Relaxed structures: SnGeSeTe

In SnGeSeTe, every Ge atom was replaced by Cd or Pb. Each began in the structure of SnGeSeTe, and the atoms and the lattice relaxed within its symmetry.

SnGeSeTe (Pm), relaxed in rev-vdW-DF2 (VASP):
{"group": "Pm", "cell": {"a": 4.611, "b": 4.168, "c": 11.554, "beta": 90.75}, "sites": [["Ge", "1a", 0.64, 0, 0.6087], ["Ge", "1a", 0.9113, 0, 0.1374], ["Se", "1a", 0.9797, 0, 0.3571], ["Se", "1b", 0.9938, 0.5, 0.6361], ["Sn", "1b", 0.0718, 0.5, 0.8814], ["Sn", "1b", 0.3794, 0.5, 0.398], ["Te", "1a", 0.5219, 0, 0.8421], ["Te", "1b", 0.5023, 0.5, 0.1391]]}

SnGeSeTe (Pm), relaxed in LDA (CP2K):
{"group": "Pm", "cell": {"a": 4.545, "b": 4.086, "c": 11.257, "beta": 90.76}, "sites": [["Ge", "1a", 0.6405, 0, 0.6038], ["Ge", "1a", 0.9114, 0, 0.137], ["Se", "1a", 0.9793, 0, 0.3591], ["Se", "1b", 0.991, 0.5, 0.6348], ["Sn", "1b", 0.0785, 0.5, 0.8825], ["Sn", "1b", 0.3745, 0.5, 0.402], ["Te", "1a", 0.5225, 0, 0.841], ["Te", "1b", 0.5023, 0.5, 0.1399]]}

SnCdSeTe (Pm), relaxed in r2SCAN+rVV10 (VASP):
{"group": "Pm", "cell": {"a": 4.312, "b": 4.259, "c": 12.017, "beta": 90.02}, "sites": [["Cd", "1a", 0.7464, 0, 0.143], ["Cd", "1a", 0.8172, 0, 0.6171], ["Se", "1a", 0.7105, 0, 0.3867], ["Se", "1b", 0.2418, 0.5, 0.6186], ["Sn", "1b", 0.2422, 0.5, 0.8658], ["Sn", "1b", 0.2661, 0.5, 0.3878], ["Te", "1a", 0.7345, 0, 0.8605], ["Te", "1b", 0.2413, 0.5, 0.1205]]}

SnCdSeTe (Pm), relaxed in rev-vdW-DF2 (VASP):
{"group": "Pm", "cell": {"a": 4.327, "b": 4.283, "c": 12.07, "beta": 90.08}, "sites": [["Cd", "1a", 0.7453, 0, 0.1408], ["Cd", "1a", 0.8131, 0, 0.6172], ["Se", "1a", 0.7177, 0, 0.3861], ["Se", "1b", 0.2435, 0.5, 0.6205], ["Sn", "1b", 0.2413, 0.5, 0.8647], ["Sn", "1b", 0.2626, 0.5, 0.3867], ["Te", "1a", 0.7351, 0, 0.8623], ["Te", "1b", 0.2415, 0.5, 0.1218]]}

SnCdSeTe (Pm), relaxed in LDA (CP2K):
{"group": "Pm", "cell": {"a": 4.238, "b": 4.199, "c": 11.835, "beta": 90.02}, "sites": [["Cd", "1a", 0.7448, 0, 0.1398], ["Cd", "1a", 0.8048, 0, 0.617], ["Se", "1a", 0.7197, 0, 0.3849], ["Se", "1b", 0.2424, 0.5, 0.6204], ["Sn", "1b", 0.244, 0.5, 0.8658], ["Sn", "1b", 0.266, 0.5, 0.3868], ["Te", "1a", 0.7374, 0, 0.8631], ["Te", "1b", 0.241, 0.5, 0.1223]]}

SnPbSeTe (Pm), relaxed in r2SCAN+rVV10 (VASP):
{"group": "Pm", "cell": {"a": 4.502, "b": 4.414, "c": 12.561, "beta": 91.11}, "sites": [["Pb", "1a", 0.7089, 0, 0.6211], ["Pb", "1a", 0.7605, 0, 0.1382], ["Se", "1a", 0.8069, 0, 0.3758], ["Se", "1b", 0.2487, 0.5, 0.6142], ["Sn", "1b", 0.2145, 0.5, 0.3886], ["Sn", "1b", 0.2355, 0.5, 0.8751], ["Te", "1a", 0.7588, 0, 0.871], ["Te", "1b", 0.2661, 0.5, 0.1161]]}

SnPbSeTe (Pm), relaxed in rev-vdW-DF2 (VASP):
{"group": "Pm", "cell": {"a": 4.498, "b": 4.437, "c": 12.563, "beta": 90.61}, "sites": [["Pb", "1a", 0.7174, 0, 0.6206], ["Pb", "1a", 0.7569, 0, 0.1366], ["Se", "1a", 0.7945, 0, 0.3762], ["Se", "1b", 0.2502, 0.5, 0.618], ["Sn", "1b", 0.2165, 0.5, 0.386], ["Sn", "1b", 0.2415, 0.5, 0.8714], ["Te", "1a", 0.7593, 0, 0.8726], ["Te", "1b", 0.2636, 0.5, 0.1187]]}

SnPbSeTe (Pm), relaxed in LDA (CP2K):
{"group": "Pm", "cell": {"a": 4.4, "b": 4.331, "c": 12.254, "beta": 90.53}, "sites": [["Pb", "1a", 0.7142, 0, 0.6201], ["Pb", "1a", 0.7536, 0, 0.1364], ["Se", "1a", 0.7913, 0, 0.3759], ["Se", "1b", 0.2578, 0.5, 0.6206], ["Sn", "1b", 0.2172, 0.5, 0.3844], ["Sn", "1b", 0.2393, 0.5, 0.869], ["Te", "1a", 0.7614, 0, 0.8726], ["Te", "1b", 0.2652, 0.5, 0.121]]}

SnCdSeTe (Pm), held on the lattice of SnGeSeTe, relaxed in r2SCAN+rVV10 (VASP):
{"group": "Pm", "cell": {"a": 4.726, "b": 4.105, "c": 11.491, "beta": 90.98}, "sites": [["Cd", "1a", 0.7645, 0, 0.133], ["Cd", "1a", 0.8434, 0, 0.6167], ["Se", "1a", 0.6858, 0, 0.3872], ["Se", "1b", 0.2234, 0.5, 0.6234], ["Sn", "1b", 0.2522, 0.5, 0.8651], ["Sn", "1b", 0.286, 0.5, 0.3858], ["Te", "1a", 0.7063, 0, 0.863], ["Te", "1b", 0.2384, 0.5, 0.1258]]}

SnCdSeTe (Pm), held on the lattice of SnGeSeTe, relaxed in rev-vdW-DF2 (VASP):
{"group": "Pm", "cell": {"a": 4.608, "b": 4.168, "c": 11.575, "beta": 90.68}, "sites": [["Cd", "1a", 0.7554, 0, 0.1331], ["Cd", "1a", 0.838, 0, 0.6169], ["Se", "1a", 0.6986, 0, 0.3858], ["Se", "1b", 0.2331, 0.5, 0.6236], ["Sn", "1b", 0.2422, 0.5, 0.8655], ["Sn", "1b", 0.2803, 0.5, 0.3856], ["Te", "1a", 0.7137, 0, 0.864], ["Te", "1b", 0.2387, 0.5, 0.1256]]}

SnCdSeTe (Pm), held on the lattice of SnGeSeTe, relaxed in LDA (CP2K):
{"group": "Pm", "cell": {"a": 4.541, "b": 4.085, "c": 11.276, "beta": 90.66}, "sites": [["Cd", "1a", 0.7537, 0, 0.1333], ["Cd", "1a", 0.8387, 0, 0.6167], ["Se", "1a", 0.6976, 0, 0.3848], ["Se", "1b", 0.2301, 0.5, 0.6234], ["Sn", "1b", 0.2484, 0.5, 0.8657], ["Sn", "1b", 0.2852, 0.5, 0.3853], ["Te", "1a", 0.7125, 0, 0.8648], ["Te", "1b", 0.2339, 0.5, 0.126]]}
